Relaxed structures: MoAsBr

In MoAsBr, every Mo atom was replaced by Cr or W. Each began in the structure of MoAsBr, and the atoms and the lattice relaxed within its symmetry.

MoAsBr (P-6m2), unstable to distortion according to a learned potential, relaxed in rev-vdW-DF2 (VASP):
{"group": "P-6m2", "cell": {"a": 3.176, "c": 13.711}, "sites": [["As", "2h", "1/3", "2/3", 0.3655], ["Br", "2g", 0, 0, 0.1396], ["Mo", "1b", 0, 0, 0.5], ["Mo", "1c", "1/3", "2/3", 0]]}

CrAsBr (P-6m2), held on the lattice of MoAsBr, spin-polarized, relaxed in rev-vdW-DF2 (VASP):
{"group": "P-6m2", "cell": {"a": 3.176, "c": 13.714}, "sites": [["As", "2h", "1/3", "2/3", 0.3758], ["Br", "2g", 0, 0, 0.1245], ["Cr", "1b", 0, 0, 0.5], ["Cr", "1c", "1/3", "2/3", 0]]}
